Tetragonal LaY2HfO from first principles

LaY2HfO was derived from LaY2ZrO (P4/mmm) by replacing Zr by Hf.

Method
Structure relaxed by r2SCAN in our DFT code. Relaxed separately: PBEsol (our DFT code).

Computing times, on virtual CPUs of a shared Intel Xeon server
Method | k-points | One run
r2SCAN (our DFT code) | 8×8×7 | 90 s on 1 CPU
PBEsol (our DFT code) | 8×8×7 | 44 s on 1 CPU
SCAN+rVV10 (VASP) | 8×8×7 | not given
SCAN (VASP) | 8×8×7 | not given
HSE06 (our DFT code) | 7×7×6 | 1.9 min on 4 CPUs
One run is the wall time to compute the 5-atom cell from scratch, at fixed geometry with those k-points, plus any analysis of its bands, orbitals and charges, which differs between methods.

The plasma energy is the unscreened one, from the bands' slopes on the Fermi surface, which was sampled on a fine grid of its own, and not on the k-mesh. It is not the plasmon's energy, which is shifted by transitions between bands. Among metals that have been measured, Drude fits to optical data mostly come within 10% of such values for simple and noble metals. They are up to about 40% lower for transition metals and their compounds, and lower still for strongly correlated ones. The mean over directions is a root mean square. Spin-orbit coupling can matter with Hf: in tests on metals with 5d elements, it lowered the plasma energy by 5% typically and 17% at most. The resistivity is only the part that phonons cause in a perfect, ordered crystal, by the Boltzmann equation with harmonic phonons and no thermal expansion. In tests, half of 74 compounds measured 1.1 to 2 times r2SCAN's value, or 1.2 to 2.1 times PBEsol's, in part from their defects. A quarter measured more, carbides often several times as much, and a few about a third less than was computed. Oxides are less sure: in IrO₂, both functionals give only about a quarter of a clean crystal's value. Spin-orbit coupling is left out, and can matter with Hf: in tests with Ta, W, Re, Ir and Pt, leaving it out put the resistivity 4 to 36% low. With a mean free path under about 3 nm a real metal's resistivity begins to saturate. That is left out, and may be why PBEsol puts titanium's and vanadium's about 25% high. Vanadium's is 60% high in r2SCAN, which makes its coupling too strong. The mean over directions is the inverse of the mean conductivity, and is near a polycrystal's value.

Structure
data_LaY2HfO
_symmetry_space_group_name_H-M 'P4/mmm'
_symmetry_Int_Tables_number 123
_cell_length_a 4.737
_cell_length_b 4.737
_cell_length_c 5.256
_cell_angle_alpha 90
_cell_angle_beta 90
_cell_angle_gamma 90
loop_
_atom_site_label
_atom_site_fract_x
_atom_site_fract_y
_atom_site_fract_z
O1 0 0 0.5
Y1 0 0.5 0.5
Hf1 0.5 0.5 0
La1 0 0 0

Stability
At 0 K, r2SCAN finds no imaginary vibration in a supercell of 90 atoms, though the machine-learned potential SevenNet-0 finds it unstable, with imaginary vibration at the zone centre (down to 240i cm⁻¹).

Properties
Property | r2SCAN | PBEsol
Formation energy (eV/atom) | −1.137 | −1.104
Volume per atom (Å³) | 23.59 | 22.56
Resistivity from phonons at 300 K (mean over directions), in μΩ cm | 67.6 | 50.1
Drude plasma energy (mean over directions), in eV | 3.59 | 3.64

It has no band gap in r2SCAN, and the states at the Fermi level are mainly Hf d and Y d. It has none in HSE06 either.